Trigonal Tl6WO6 from first principles

This crystal was modelled from Tl6TeO6 (R-3) by replacing Te by W.

How was it computed?
Structure relaxed by PBE in the program VASP. Also run on that structure: the hybrid HSE06@PBE (GPAW).

Computing times, on virtual CPUs of a shared server
Method | k-points | One run
PBE (VASP) | 4×4×4 | not given
HSE06@PBE (GPAW) | 2×2×2 | 2.4 min on 6 CPUs
One run is the wall time to compute the 13-atom cell from scratch, at fixed geometry with those k-points, plus any analysis of its bands, orbitals and charges, which differs between methods.

Spin-orbit coupling is left out of the properties listed below, though the crystal holds Tl and W.

Where are the atoms?
The crystal is trigonal (R-3). Its primitive cell in POSCAR format:
Tl6WO6
1.0
2.8167 4.8787 3.815
-5.6335 0 3.815
2.8167 -4.8787 3.815
O W Tl
6 1 6
Direct
0.0358 0.9581 0.7182
0.9581 0.7182 0.0358
0.7182 0.0358 0.9581
0.9642 0.0419 0.2818
0.0419 0.2818 0.9642
0.2818 0.9642 0.0419
0 0 0
0.752 0.4569 0.884
0.4569 0.884 0.752
0.884 0.752 0.4569
0.248 0.5431 0.116
0.5431 0.116 0.248
0.116 0.248 0.5431

Tl has 3 O at 2.39 to 2.93 Å; W has 6 O at 1.95 Å.

What does the calculation predict?
Property | PBE | HSE06@PBE
Band gap (eV) | 1.66 | 2.51
Formation energy (eV/atom) | −1.115 | n/a
Volume per atom (Å³) | 24.20 | n/a
Harmonic-mean electron mass (m_e) | 0.680 | n/a
Harmonic-mean hole mass (m_e) | 0.62 | n/a

In PBE the gap is indirect; the valence edge is mainly O p and Tl s. mBJ in the program VASP has no result, as it failed a test of convergence. The machine-learned potential MACE-MPA-0 has no result, as it relaxes the parent to another structure.